Relaxed structures: GePBr

Hydrostatic pressure was applied to GePBr. The atoms and the lattice relaxed at each pressure.

GePBr (P63mc), unstable to distortion according to a learned potential, relaxed in r2SCAN+D3(BJ) (VASP):
{"group": "P6_3mc", "cell": {"a": 3.615, "c": 12.309}, "sites": [["Br", "2b", "1/3", "2/3", 0.2601], ["Ge", "2b", "1/3", "2/3", 0.6005], ["P", "2a", 0, 0, 0.0145]]}

GePBr (P63mc), unstable to distortion according to a learned potential, relaxed in rev-vdW-DF2 (VASP):
{"group": "P6_3mc", "cell": {"a": 3.653, "c": 12.08}, "sites": [["Br", "2b", "1/3", "2/3", 0.2648], ["Ge", "2b", "1/3", "2/3", 0.6], ["P", "2a", 0, 0, 0.0103]]}

GePBr (P63mc), unstable to distortion according to a learned potential, relaxed in PBEsol+D3(BJ) (SIESTA) (doubtful: it relaxed to a cell whose proportions differ from the given one's by over 8%):
{"group": "P6_3mc", "cell": {"a": 3.61, "c": 11.261}, "sites": [["Br", "2b", "1/3", "2/3", 0.2735], ["Ge", "2b", "1/3", "2/3", 0.6002], ["P", "2a", 0, 0, 0.0013]]}

GePBr (P63mc), at 1 GPa, relaxed in r2SCAN+D3(BJ) (VASP):
{"group": "P6_3mc", "cell": {"a": 3.598, "c": 12.02}, "sites": [["Br", "2b", "1/3", "2/3", 0.263], ["Ge", "2b", "1/3", "2/3", 0.6001], ["P", "2a", 0, 0, 0.0118]]}

GePBr (P63mc), at 1 GPa, relaxed in rev-vdW-DF2 (VASP):
{"group": "P6_3mc", "cell": {"a": 3.644, "c": 11.653}, "sites": [["Br", "2b", "1/3", "2/3", 0.2696], ["Ge", "2b", "1/3", "2/3", 0.5992], ["P", "2a", 0, 0, 0.0062]]}

GePBr (P63mc), at 1 GPa, relaxed in PBEsol+D3(BJ) (SIESTA):
{"group": "P6_3mc", "cell": {"a": 3.593, "c": 11.155}, "sites": [["Br", "2b", "1/3", "2/3", 0.2745], ["Ge", "2b", "1/3", "2/3", 0.6003], ["P", "2a", 0, 0, 0.0002]]}

GePBr (P63mc), at 2 GPa, relaxed in r2SCAN+D3(BJ) (VASP):
{"group": "P6_3mc", "cell": {"a": 3.584, "c": 11.827}, "sites": [["Br", "2b", "1/3", "2/3", 0.265], ["Ge", "2b", "1/3", "2/3", 0.6], ["P", "2a", 0, 0, 0.01]]}

GePBr (P63mc), at 2 GPa, relaxed in rev-vdW-DF2 (VASP):
{"group": "P6_3mc", "cell": {"a": 3.627, "c": 11.503}, "sites": [["Br", "2b", "1/3", "2/3", 0.2712], ["Ge", "2b", "1/3", "2/3", 0.5992], ["P", "2a", 0, 0, 0.0046]]}

GePBr (P63mc), at 2 GPa, relaxed in PBEsol+D3(BJ) (SIESTA):
{"group": "P6_3mc", "cell": {"a": 3.578, "c": 11.063}, "sites": [["Br", "2b", "1/3", "2/3", 0.2755], ["Ge", "2b", "1/3", "2/3", 0.6004], ["P", "2a", 0, 0, 0.4991]]}

GePBr (P63mc), at 3 GPa, relaxed in r2SCAN+D3(BJ) (VASP):
{"group": "P6_3mc", "cell": {"a": 3.57, "c": 11.663}, "sites": [["Br", "2b", "1/3", "2/3", 0.2667], ["Ge", "2b", "1/3", "2/3", 0.5998], ["P", "2a", 0, 0, 0.0084]]}

GePBr (P63mc), at 3 GPa, relaxed in rev-vdW-DF2 (VASP):
{"group": "P6_3mc", "cell": {"a": 3.611, "c": 11.382}, "sites": [["Br", "2b", "1/3", "2/3", 0.2724], ["Ge", "2b", "1/3", "2/3", 0.5992], ["P", "2a", 0, 0, 0.0033]]}

GePBr (P63mc), at 3 GPa, relaxed in PBEsol+D3(BJ) (SIESTA):
{"group": "P6_3mc", "cell": {"a": 3.563, "c": 10.966}, "sites": [["Br", "2b", "1/3", "2/3", 0.2764], ["Ge", "2b", "1/3", "2/3", 0.6006], ["P", "2a", 0, 0, 0.498]]}
